Relaxed structures: GaAlP2

One point defect at a time was put into GaAlP2: Ga-on-Al antisite; Ga vacancy; P vacancy (next to 3 Al and 1 Ga). The perfect cell has 28 atoms. Its lattice was held, and the atoms relaxed.

A neutral Ga-on-Al antisite in GaAlP2 (R3m), 28-atom cell, relaxed in PBEsol (VASP):
{"group": "R3", "cell": {"a": 10.205, "c": 18.896}, "sites": [["Al", "9b", 0.0479, 0.8097, 0.6667], ["Al", "9b", 0.1427, 0.4284, 0.0001], ["Ga", "3a", 0, 0, 0.0001], ["Ga", "3a", 0, 0, 0.5], ["Ga", "9b", 0.0476, 0.8097, 0.1664], ["Ga", "9b", 0.1429, 0.4287, 0.5001], ["P", "3a", 0, 0, 0.3751], ["P", "3a", 0, 0, 0.8752], ["P", "9b", 0.0475, 0.8099, 0.0416], ["P", "9b", 0.0475, 0.8094, 0.5415], ["P", "9b", 0.1429, 0.4286, 0.8749], ["P", "9b", 0.1431, 0.4286, 0.3752]]}

A neutral Ga vacancy in GaAlP2 (R3m), 28-atom cell, spin-polarized, relaxed in PBEsol (VASP):
{"group": "R3", "cell": {"a": 10.205, "c": 18.896}, "sites": [["Al", "3a", 0, 0, 0.5718], ["Al", "9b", 0.0467, 0.811, 0.2356], ["Al", "9b", 0.1459, 0.4322, 0.5737], ["Ga", "9b", 0.0501, 0.8058, 0.7383], ["Ga", "9b", 0.143, 0.4224, 0.072], ["P", "3a", 0, 0, 0.4462], ["P", "3a", 0, 0, 0.9529], ["P", "9b", 0.0435, 0.8225, 0.11], ["P", "9b", 0.0462, 0.8079, 0.6127], ["P", "9b", 0.1425, 0.4287, 0.9468], ["P", "9b", 0.1437, 0.4285, 0.4468]]}

A neutral P vacancy (next to 3 Al and 1 Ga) in GaAlP2 (R3m), 28-atom cell, spin-polarized, relaxed in PBEsol (VASP):
{"group": "R3", "cell": {"a": 10.205, "c": 18.896}, "sites": [["Al", "3a", 0, 0, 0.5717], ["Al", "9b", 0.0544, 0.8139, 0.2387], ["Al", "9b", 0.1633, 0.4554, 0.5721], ["Ga", "3a", 0, 0, 0.0615], ["Ga", "9b", 0.0476, 0.8082, 0.7379], ["Ga", "9b", 0.1429, 0.4265, 0.0728], ["P", "3a", 0, 0, 0.4462], ["P", "9b", 0.0468, 0.8118, 0.1133], ["P", "9b", 0.0554, 0.8089, 0.6128], ["P", "9b", 0.1426, 0.4189, 0.9471], ["P", "9b", 0.1444, 0.4307, 0.4468]]}
